Relaxed structures: Cs3Ag2Cl3Br2

In Cs3Ag2Cl3Br2, a fraction x of the Br atoms was replaced by I. Every composition used one cell of 10 atoms with 2 of these sites, and the atoms and the lattice relaxed.

Cs3Ag2Cl3Br2 (I4/mmm), relaxed in PBEsol (VASP):
{"group": "I4/mmm", "cell": {"a": 5.106, "c": 27.105}, "sites": [["Ag", "4e", 0, 0, 0.2122], ["Br", "4d", 0, 0.5, 0.25], ["Cl", "2b", 0, 0, 0.5], ["Cl", "4e", 0, 0, 0.1209], ["Cs", "2a", 0, 0, 0], ["Cs", "4e", 0, 0, 0.3646]]}

Cs3Ag2Cl3Br2 (I4/mmm), relaxed in r2SCAN (VASP):
{"group": "I4/mmm", "cell": {"a": 5.204, "c": 27.439}, "sites": [["Ag", "4e", 0, 0, 0.2131], ["Br", "4d", 0, 0.5, 0.25], ["Cl", "2b", 0, 0, 0.5], ["Cl", "4e", 0, 0, 0.1213], ["Cs", "2a", 0, 0, 0], ["Cs", "4e", 0, 0, 0.3649]]}

Cs3Ag2Cl3IBr (I-4m2), unstable to distortion according to a learned potential, relaxed in PBEsol (VASP):
{"group": "I-4m2", "cell": {"a": 5.234, "c": 27.197}, "sites": [["Ag", "4e", 0, 0, 0.211], ["Br", "2c", 0, 0.5, 0.25], ["Cl", "2b", 0, 0, 0.5], ["Cl", "4e", 0, 0, 0.1198], ["Cs", "2a", 0, 0, 0], ["Cs", "4e", 0, 0, 0.3669], ["I", "2d", 0, 0.5, 0.75]]}

Cs3Ag2Cl3IBr (I-4m2), unstable to distortion according to a learned potential, relaxed in r2SCAN (VASP):
{"group": "I-4m2", "cell": {"a": 5.337, "c": 27.554}, "sites": [["Ag", "4e", 0, 0, 0.2119], ["Br", "2c", 0, 0.5, 0.25], ["Cl", "2b", 0, 0, 0.5], ["Cl", "4e", 0, 0, 0.1202], ["Cs", "2a", 0, 0, 0], ["Cs", "4e", 0, 0, 0.3673], ["I", "2d", 0, 0.5, 0.75]]}

Cs3Ag2Cl3I2 (I4/mmm), unstable to distortion according to a learned potential, relaxed in PBEsol (VASP):
{"group": "I4/mmm", "cell": {"a": 5.393, "c": 27.097}, "sites": [["Ag", "4e", 0, 0, 0.2112], ["Cl", "2b", 0, 0, 0.5], ["Cl", "4e", 0, 0, 0.1195], ["Cs", "2a", 0, 0, 0], ["Cs", "4e", 0, 0, 0.3684], ["I", "4d", 0, 0.5, 0.25]]}

Cs3Ag2Cl3I2 (I4/mmm), unstable to distortion according to a learned potential, relaxed in r2SCAN (VASP):
{"group": "I4/mmm", "cell": {"a": 5.503, "c": 27.476}, "sites": [["Ag", "4e", 0, 0, 0.212], ["Cl", "2b", 0, 0, 0.5], ["Cl", "4e", 0, 0, 0.1199], ["Cs", "2a", 0, 0, 0], ["Cs", "4e", 0, 0, 0.3687], ["I", "4d", 0, 0.5, 0.25]]}
